Relaxed structures: Ti3NbAl2C2

The Ti and Nb atoms of Ti3NbAl2C2 were arranged in different patterns on the sites that they share. All patterns used one cell of 16 atoms with 8 of these sites, and the atoms and the lattice relaxed.

Ti3NbAl2C2 (P-3m1), P-3m1 order with 0% unlike pairs, relaxed in LDA (GPAW):
{"group": "P-3m1", "cell": {"a": 3.029, "c": 27.171}, "sites": [["Al", "2d", "1/3", "2/3", 0.1241], ["Al", "2d", "1/3", "2/3", 0.6282], ["C", "1a", 0, 0, 0], ["C", "1b", 0, 0, 0.5], ["C", "2c", 0, 0, 0.2481], ["Nb", "2d", "1/3", "2/3", 0.4545], ["Ti", "2d", "1/3", "2/3", 0.2898], ["Ti", "2d", "1/3", "2/3", 0.7932], ["Ti", "2d", "1/3", "2/3", 0.9585]]}
